Relaxed structures: MnPd4Cu

In MnPd4Cu, every Cu atom was replaced by Ni, Ag or Au. Each began in the structure of MnPd4Cu, and the atoms and the lattice relaxed within its symmetry.

MnPd4Cu (P-1), spin-polarized, relaxed in r2SCAN:
{"group": "P-1", "cell": {"a": 3.701, "b": 4.789, "c": 5.56, "alpha": 73.02, "beta": 89.87, "gamma": 67.34}, "sites": [["Cu", "1b", 0, 0, 0.5], ["Mn", "1a", 0, 0, 0], ["Pd", "2i", 0.3366, 0.3257, 0.6673], ["Pd", "2i", 0.3399, 0.3211, 0.1719]]}

MnPd4Ni (P-1), spin-polarized, relaxed in r2SCAN (doubtful):
{"group": "P-1", "cell": {"a": 4.809, "b": 6.204, "c": 6.653, "alpha": 113.56, "beta": 91.61, "gamma": 107.02}, "sites": [["Mn", "1a", 0, 0, 0], ["Mn", "1h", 0.5, 0.5, 0.5], ["Ni", "2i", 0.2501, 0.2491, 0.752], ["Pd", "2i", 0.0779, 0.7577, 0.584], ["Pd", "2i", 0.1775, 0.4991, 0.1639], ["Pd", "2i", 0.3241, 0.0024, 0.3362], ["Pd", "2i", 0.4183, 0.7411, 0.914]]}

MnPd4Ag (P-1), spin-polarized, relaxed in r2SCAN:
{"group": "P-1", "cell": {"a": 3.869, "b": 4.831, "c": 5.643, "alpha": 72.97, "beta": 89.85, "gamma": 66.45}, "sites": [["Ag", "1b", 0, 0, 0.5], ["Mn", "1a", 0, 0, 0], ["Pd", "2i", 0.3342, 0.3329, 0.163], ["Pd", "2i", 0.3349, 0.3292, 0.6732]]}

MnPd4Au (P-1), spin-polarized, relaxed in r2SCAN:
{"group": "P-1", "cell": {"a": 3.905, "b": 4.832, "c": 5.618, "alpha": 72.91, "beta": 89.85, "gamma": 66.23}, "sites": [["Au", "1b", 0, 0, 0.5], ["Mn", "1a", 0, 0, 0], ["Pd", "2i", 0.3335, 0.3344, 0.1633], ["Pd", "2i", 0.335, 0.329, 0.6734]]}

MnPd4Ag (P-1), held on the lattice of MnPd4Cu, spin-polarized, relaxed in PBEsol:
{"group": "P-1", "cell": {"a": 3.678, "b": 4.732, "c": 5.482, "alpha": 73.01, "beta": 89.87, "gamma": 67.18}, "sites": [["Ag", "1b", 0, 0, 0.5], ["Mn", "1a", 0, 0, 0], ["Pd", "2i", 0.3354, 0.3283, 0.6742], ["Pd", "2i", 0.3357, 0.33, 0.1625]]}

MnPd4Ag (P-1), held on the lattice of MnPd4Cu, spin-polarized, relaxed in r2SCAN:
{"group": "P-1", "cell": {"a": 3.701, "b": 4.789, "c": 5.559, "alpha": 73.02, "beta": 89.87, "gamma": 67.33}, "sites": [["Ag", "1b", 0, 0, 0.5], ["Mn", "1a", 0, 0, 0], ["Pd", "2i", 0.3347, 0.3297, 0.6731], ["Pd", "2i", 0.3359, 0.3293, 0.163]]}
